Relaxed structures: B5N4P

In B5N4P, every B atom was replaced by Al or Ga. Each began in the structure of B5N4P, and the atoms and the lattice relaxed within its symmetry.

Al5N4P (Imm2), relaxed in HSE06:
{"group": "Imm2", "cell": {"a": 3.228, "b": 16.45, "c": 4.488}, "sites": [["Al", "2a", 0, 0, 0.0952], ["Al", "4d", 0, 0.2005, 0.983], ["Al", "4d", 0, 0.382, 0.9773], ["N", "4d", 0, 0.1105, 0.2504], ["N", "4d", 0, 0.2935, 0.2438], ["P", "2b", 0, 0.5, 0.2458]]}
